Crystal record: Pb2HgZn2Te5 (R3m)

This crystal was modelled from Cd2HgZn2Te5 (R3m; itself made from ZnTe by substitution) by replacing Cd by Pb.

Method
Structure relaxed by r2SCAN in the program VASP. Also run on that structure: the hybrid HSE06 (VASP). Relaxed separately: PBEsol (VASP).

Computing times, on virtual CPUs of a shared Intel Xeon server
Method | k-points | One run
r2SCAN (VASP) | 6×6×6 | 3.5 min on 8 CPUs
PBEsol (VASP) | 6×6×6 | 2.8 min on 2 CPUs
HSE06 (VASP) | 3×3×3 | 3.8 min on 16 CPUs
HSE12 (VASP) | 3×3×3 | 4.6 min on 16 CPUs
One run is the wall time to compute the 10-atom cell from scratch, at fixed geometry with those k-points, plus any analysis of its bands, orbitals and charges, which differs between methods.

A machine-learned potential finds that this structure, once disturbed, distorts and gains at least 60 meV per atom. Spin-orbit coupling is left out of the properties listed below, though the crystal holds Hg, Pb and Te.

Structure
The crystal is trigonal (R3m). Its primitive cell in extended XYZ format, in Å:
10
Lattice="2.2372 -3.875 0 4.4745 0 0 -2.2372 1.2917 20.9916" pbc="T T T"
Zn 4.474 -2.583 14.585
Zn 2.237 -1.292 11.128
Pb 0 0 6.893
Pb 4.474 -2.583 1.847
Te 4.474 -2.583 17.296
Te 2.237 -1.292 13.85
Te 0 0 10.354
Te 4.474 -2.583 5.244
Te 2.237 -1.292 0.219
Hg 0 0 18.295

Zn has 4 Te at 2.69 to 2.72 Å; Hg has 4 Te at 2.77 to 2.92 Å.

Stability
At 0 K, the machine-learned potential MACE-MPA-0 finds a vibration that is very soft or unstable.

Properties
Property | r2SCAN | HSE06 | PBEsol
Band gap (eV) | 0.51 | 0.80 | 0.25
Formation energy (eV/atom) | −0.346 | n/a | −0.202
Volume per atom (Å³) | 36.40 | n/a | 35.27
Harmonic-mean electron mass (m_e) | 0.452 | n/a | n/a
Harmonic-mean hole mass (m_e) | 0.51 | n/a | n/a

In r2SCAN the gap is indirect; the valence edge is mainly Te p. AK13 in the program VASP disagrees on the band gap, giving 1.09 eV. mBJ in the program VASP has no result, as it failed a test of convergence.